Relaxed structures: FeAsS

Films of FeAsS with (100) faces were cut to different thicknesses. Each has the bulk's composition, and bare surfaces. The in-plane lattice was held at the bulk's, and all atoms relaxed.

The (100) surface of FeAsS (P21/c), 5.2 Å film, relaxed in LDA (VASP) (doubtful):
12
Lattice="5.654 0 0 0 5.5599 0 0 0 16.6855" pbc="T T F"
As 3.837 3.564 6.648
As 1.01 4.776 6.648
Fe 1.849 2.809 7.321
Fe 4.676 5.531 7.321
S 2.649 0.771 7.406
S 5.476 2.009 7.406
S 2.313 3.551 9.28
S 5.14 4.789 9.28
Fe 3.113 0.029 9.365
Fe 0.286 2.751 9.365
As 1.125 0.784 10.038
As 3.952 1.996 10.038

The (100) surface of FeAsS (P21/c), 10.4 Å film, relaxed in LDA (VASP) (doubtful):
24
Lattice="5.654 0 0 0 5.5599 0 0 0 21.8954" pbc="T T F"
As 3.848 3.547 6.619
As 1.021 4.793 6.619
Fe 1.853 2.788 7.284
Fe 4.68 5.551 7.284
S 2.646 0.756 7.446
S 5.473 2.024 7.446
S 2.394 3.54 9.156
S 5.221 4.8 9.156
Fe 0.375 2.818 9.443
Fe 3.202 5.522 9.443
As 1.109 0.732 10.183
As 3.936 2.048 10.183
As 0.334 3.512 11.712
As 3.161 4.827 11.712
Fe 1.068 0.038 12.452
Fe 3.895 2.742 12.452
S 4.703 0.76 12.739
S 1.876 2.02 12.739
S 4.451 3.536 14.45
S 1.624 4.804 14.45
Fe 5.244 0.008 14.611
Fe 2.417 2.771 14.611
As 3.249 0.767 15.276
As 0.422 2.013 15.276

The (100) surface of FeAsS (P21/c), 15.6 Å film, relaxed in LDA (VASP) (doubtful):
36
Lattice="5.654 0 0 0 5.5599 0 0 0 27.1054" pbc="T T F"
As 3.848 3.547 6.619
As 1.021 4.793 6.619
Fe 1.853 2.788 7.285
Fe 4.68 5.552 7.285
S 2.646 0.756 7.445
S 5.473 2.024 7.445
S 2.395 3.537 9.158
S 5.222 4.802 9.158
Fe 0.374 2.819 9.443
Fe 3.201 5.521 9.443
As 1.11 0.74 10.184
As 3.937 2.04 10.184
As 0.343 3.512 11.71
As 3.17 4.828 11.71
Fe 1.069 0.049 12.447
Fe 3.896 2.731 12.447
S 4.704 0.747 12.763
S 1.877 2.033 12.763
S 4.528 3.527 14.342
S 1.701 4.813 14.342
Fe 2.509 2.829 14.659
Fe 5.336 5.511 14.659
As 3.235 0.732 15.395
As 0.408 2.048 15.395
As 2.468 3.52 16.922
As 5.295 4.82 16.922
Fe 3.204 0.039 17.662
Fe 0.377 2.741 17.662
S 1.182 0.757 17.948
S 4.009 2.022 17.948
S 0.932 3.536 19.661
S 3.759 4.804 19.661
Fe 1.725 0.008 19.82
Fe 4.552 2.772 19.82
As 5.383 0.767 20.487
As 2.556 2.013 20.487
